Relaxed structures: Mg2ZnO3

The Mg and Zn atoms of Mg2ZnO3 were arranged in different patterns on the sites that they share. All patterns used one cell of 12 atoms with 6 of these sites, and the atoms and the lattice relaxed.

Mg2ZnO3 (C2/c), relaxed in PBE (VASP):
{"group": "C2/c", "cell": {"a": 5.245, "b": 9.064, "c": 5.249, "beta": 109.69}, "sites": [["Mg", "4e", 0, 0.0835, 0.75], ["Mg", "4e", 0, 0.2519, 0.25], ["O", "4c", 0.25, 0.25, 0], ["O", "8f", 0.2425, 0.0857, 0.502], ["Zn", "4e", 0, 0.4181, 0.75]]}
